Crystal record: PdCoNi6 (Pmm2)

PdCoNi6 was derived from MnCoNi6 (Pmm2; itself made from Ni3Fe by substitution) by replacing Mn by Pd.

Structure relaxed by PBEsol in the program VASP. Relaxed separately: the machine-learned potential MACE-MPA-0.

Computing times, on virtual CPUs of a shared Intel Xeon server
Method | k-points | One run
PBEsol (VASP) | 9×7×8 | 2.4 min on 4 CPUs
TPSS (VASP) | 9×7×8 | 9.2 min on 6 CPUs
MACE-MPA-0 | n/a | under 1 s on 1 CPU
One run is the wall time to compute the 8-atom cell from scratch, at fixed geometry with those k-points, plus any analysis of its bands, orbitals and charges, which differs between methods.

The density of states is a broadened average over interpolated bands, and can be 20% or more from the value at the Fermi level itself. Bulk PdCoNi6 was computed with parallel spins. At its relaxed geometry under PBEsol, one antiparallel start ends about 30 meV per magnetic atom higher, and no other order was tried.

The crystal is orthorhombic (Pmm2). Its primitive cell in POSCAR format:
PdCoNi6
1.0
0 0 -4.0599
0 5.0207 0
4.3153 0 0
Pd Co Ni
1 1 6
Direct
0.5 0 0.1671
0 0.5 0.8378
0 0 0.8182
0.5 0.5 0.1657
0.5 0.2595 0.6673
0 0.7399 0.3383
0 0.2601 0.3383
0.5 0.7405 0.6673

Formation energy (eV/atom): PBEsol gives 0.045, MACE-MPA-0 gives 0.036
Spin moment per atom (μB): PBEsol gives 0.74
Volume per atom (Å³): PBEsol gives 11.00, MACE-MPA-0 gives 11.54
Bulk modulus (GPa): MACE-MPA-0 gives 201
Density of states at E_F (states/eV per atom): PBEsol gives 1.59

It has no band gap in PBEsol, and the states at the Fermi level are mainly Ni d.

At 0 K, MACE-MPA-0 finds no imaginary vibration in a supercell of 64 atoms. In PBEsol it is unstable against its elements.